Monoclinic BaSrTl4Se4 from first principles

BaSrTl4Se4 was derived from BaTl2S2 (R-3m) by replacing 50% of the Ba by Sr in an ordered pattern, then replacing S by Se.

How was it computed?
Our DFT code relaxed the cell in r2SCAN+rVV10, with our DFT code's soft PAW datasets, plane waves to 500 eV, Gaussian smearing of 0.02 eV. That geometry also served for the hybrid HSE06 (our DFT code). A copy was also relaxed with rVV10 (our DFT code).

Computing times, on virtual CPUs of a shared AMD EPYC server
Method | k-points | One run
r2SCAN+rVV10 (our DFT code) | 6×4×3 | 56 s on 2 CPUs
r2SCAN+rVV10 (VASP) | 6×4×3 | not given
rVV10 (our DFT code) | 6×4×3 | 70 s on 1 CPU
r2SCAN (VASP) | 6×4×3 | not given
revM06 (VASP) | 3×2×2 | not given
HSE06 (our DFT code) | 4×2×2 | 63 s on 2 CPUs
One run is the wall time to compute the 10-atom cell from scratch, at fixed geometry with those k-points, plus any analysis of its bands, orbitals and charges, which differs between methods. Semilocal runs correct the energies, forces and stresses of HSE06 (our DFT code) for a coarse k-mesh, and a single run's time leaves them out.

Spin-orbit coupling is left out of the properties listed below, though the crystal holds Tl. The HSE06 k-mesh is coarse, which can put its gap about 0.05 eV off.

Where are the atoms?
data_BaSrTl4Se4
_symmetry_space_group_name_H-M 'P2/m'
_symmetry_Int_Tables_number 10
_cell_length_a 7.772
_cell_length_b 4.48
_cell_length_c 9.636
_cell_angle_alpha 90
_cell_angle_beta 105.63
_cell_angle_gamma 90
loop_
_atom_site_label
_atom_site_fract_x
_atom_site_fract_y
_atom_site_fract_z
Se1 0.0927 0.5 0.8048
Se2 0.3926 0 0.2039
Sr1 0 0 0
Ba1 0.5 0.5 0
Tl1 0.207 0 0.6284
Tl2 0.2908 0.5 0.3792

What is known of its stability?
At 0 K, rVV10 finds no imaginary vibration at the zone centre.

What does the calculation predict?
Property | Method and value
Band gap (eV) | r2SCAN+rVV10 gives 1.57, HSE06 gives 1.82, rVV10 gives 1.30
Formation energy (eV/atom) | r2SCAN+rVV10 gives −1.203, rVV10 gives −1.059
Volume per atom (Å³) | r2SCAN+rVV10 gives 32.31, rVV10 gives 33.62
Bulk modulus (GPa) | rVV10 gives 28

In r2SCAN+rVV10 the gap is indirect; the valence edge is mainly Se p and Tl s. revM06 typically makes a semiconductor's gap 1.3 eV too wide. The hybrid revM06 in the program VASP disagrees on the band gap, giving 3.11 eV.